Relaxed structures: In3AlO6

The amount of Ge in In3AlO6 was varied, by putting it in place of one In atom (site 3 of 3) in cells of 40 and 20 atoms. In each cell the atoms and the lattice relaxed.

Ge substituting for In (site 3 of 3) in In3AlO6 (R3), 8.33% Ge, relaxed in r2SCAN (VASP):
{"group": "R3", "cell": {"a": 10.645, "c": 14.012}, "sites": [["Al", "3a", 0, 0, 0.65], ["Al", "9b", 0.1666, 0.8261, 0.979], ["Ge", "3a", 0, 0, 0.151], ["In", "3a", 0, 0, 0.3667], ["In", "3a", 0, 0, 0.8651], ["In", "9b", 0.0008, 0.4974, 0.8647], ["In", "9b", 0.1658, 0.8306, 0.4754], ["In", "9b", 0.1694, 0.8305, 0.6936], ["O", "9b", 0.0025, 0.3089, 0.9202], ["O", "9b", 0.0046, 0.8129, 0.9162], ["O", "9b", 0.0196, 0.8539, 0.5824], ["O", "9b", 0.0204, 0.1639, 0.0883], ["O", "9b", 0.0344, 0.6919, 0.0722], ["O", "9b", 0.1429, 0.0038, 0.7421], ["O", "9b", 0.1546, 0.4631, 0.0743], ["O", "9b", 0.1557, 0.1376, 0.2472]]}

Ge substituting for In (site 3 of 3) in In3AlO6 (R3), 8.33% Ge, relaxed in PBE (GPAW):
{"group": "R3", "cell": {"a": 10.746, "c": 14.197}, "sites": [["Al", "3a", 0, 0, 0.6498], ["Al", "9b", 0.1664, 0.8266, 0.9793], ["Ge", "3a", 0, 0, 0.1502], ["In", "3a", 0, 0, 0.3649], ["In", "3a", 0, 0, 0.8643], ["In", "9b", 0.0007, 0.4974, 0.8642], ["In", "9b", 0.1656, 0.8306, 0.4751], ["In", "9b", 0.1692, 0.8307, 0.6927], ["O", "9b", 0.002, 0.3097, 0.9205], ["O", "9b", 0.0036, 0.8134, 0.9165], ["O", "9b", 0.0192, 0.8527, 0.5827], ["O", "9b", 0.0203, 0.1654, 0.0881], ["O", "9b", 0.0333, 0.6918, 0.0727], ["O", "9b", 0.1431, 0.0035, 0.7425], ["O", "9b", 0.1558, 0.1389, 0.2476], ["O", "9b", 0.1559, 0.4645, 0.075]]}

Ge substituting for In (site 3 of 3) in In3AlO6 (R3), 16.7% Ge, spin-polarized, relaxed in r2SCAN (VASP):
20
Lattice="-2.6528 4.5947 0 2.6528 4.5947 0 2.6528 1.5316 -9.3327" pbc="T T T"
In 2.653 4.595 -8.906
O 0.613 4.498 -8.221
O 3.589 6.41 -8.221
O 1.104 7.471 -8.221
Ge 0 6.126 -7.369
In 2.653 7.658 -6.527
O 2.012 3.068 -5.871
O 1.651 5.913 -5.871
O 1.643 9.398 -5.871
Al 2.653 4.595 -4.898
In 0 6.126 -4.364
O 0.692 1.32 -3.612
O 1.164 4.534 -3.612
O 0.797 7.931 -3.612
In 0 3.063 -2.66
In 2.653 4.595 -1.887
O 1.654 2.859 -1.115
O -0.651 4.598 -1.115
O 1.649 6.327 -1.115
Al 0 6.126 -0.258

Ge substituting for In (site 3 of 3) in In3AlO6 (R3), 16.7% Ge, spin-polarized, relaxed in PBE (GPAW):
20
Lattice="-2.6783 4.6389 0 2.6783 4.6389 0 2.6783 1.5463 -9.4555" pbc="T T T"
In 2.678 4.639 -9.044
O 0.634 4.535 -8.324
O 3.611 6.462 -8.324
O 1.112 7.559 -8.324
Ge 0 6.185 -7.455
In 2.678 7.731 -6.627
O 2.022 3.087 -5.941
O 1.663 5.983 -5.941
O 1.672 9.485 -5.941
Al 2.678 4.639 -4.963
In 0 6.185 -4.423
O 0.705 1.332 -3.654
O 1.172 4.583 -3.654
O 0.801 8.001 -3.654
In 0 3.093 -2.704
In 2.678 4.639 -1.919
O 1.67 2.896 -1.132
O -0.665 4.637 -1.132
O 1.673 6.383 -1.132
Al 0 6.185 -0.265
